Crystal record: TlCdCrBr6 (P312)

TlCdCrBr6 was modelled from TlCdCrCl6 (P312) by replacing Cl by Br.

We optimised the atoms and lattice with plane-wave PBEsol in VASP, keeping the symmetry. We then ran the hybrid HSE06 (VASP) and rSCAN (GPAW) on the result.

Computing times, on virtual CPUs of a shared Intel Xeon server
Method | k-points | One run
PBEsol (VASP) | 5×5×4 | not given
rSCAN (GPAW) | 5×5×4 | 15 min on 8 CPUs
rMS-RPBEl (VASP) | 5×5×4 | not given
sX-LDA (VASP) | 3×3×2 | not given
HSE06 (VASP) | 3×3×3 | not given
PBEsol+DMFT (w2dynamics) | 6×6×6 | not given
One run is the wall time to compute the 9-atom cell from scratch, at fixed geometry with those k-points, plus any analysis of its bands, orbitals and charges, which differs between methods. Semilocal runs correct the energies, forces and stresses of HSE06 (VASP) for a coarse k-mesh, and a single run's time leaves them out. DMFT's k-points and times are for primitive cells, which can have fewer atoms, and one run covers its bands and all the iterations of its loop.

Spin-orbit coupling is left out of the gap, though the crystal holds Tl. The formation energy's elemental references include the Br2 molecule. The anisotropy is the energy with the spins across an axis, as a mean over such directions, less that with them along it. Here that axis is the crystal's main axis of symmetry. It is the spin-orbit part alone, with no dipolar or shape energy, for a perfectly ordered crystal at 0 K, from the magnetic force theorem on a finer k-mesh than the one listed (in the first method, 8×8×6). In tests on six insulators of Cr or Mn, PBEsol missed by up to 0.25 meV per magnetic atom, so a smaller value's sign is uncertain. The HSE06 k-mesh is coarse, which can put its gap about 0.05 eV off. The spins were started parallel, and another order may lie lower.

The crystal is trigonal, P312 (No. 149), with a = 6.837 Å, c = 7.020 Å. Its sites are Br 6l (0.3827, 0.0294, 0.290); Cr 1f (2/3, 1/3, 1/2); Cd 1d (1/3, 2/3, 1/2); Tl 1a (0, 0, 0).

Band gap (eV): PBEsol gives 1.32, HSE06 gives 2.47, rSCAN gives 1.79
Formation energy (eV/atom): PBEsol gives −0.917
Spin moment per atom (μB): PBEsol gives 0.33, HSE06 gives 0.33, rSCAN gives 0.33
Volume per atom (Å³): PBEsol gives 31.58
Magnetocrystalline anisotropy (positive for an easy axis), in meV/atom: PBEsol gives −0.004

In PBEsol the valence edge is mainly Cr d and Br p; the conduction edge is mainly Cr d. Dynamical mean-field theory (PBEsol+DMFT in w2dynamics; U = 5.7 eV and J = 0.7 eV on Cr d; a static U of 3 eV on Br p) describes the paramagnet at 600 K. Such results depend on U and J, and a gap is typically 0.6 eV off. The paramagnet is an insulator, whose states are 38% Cr d just below the gap and 58% just above. It has a gap of about 1.7 eV and unscreened d moments of up to 3.1 μB.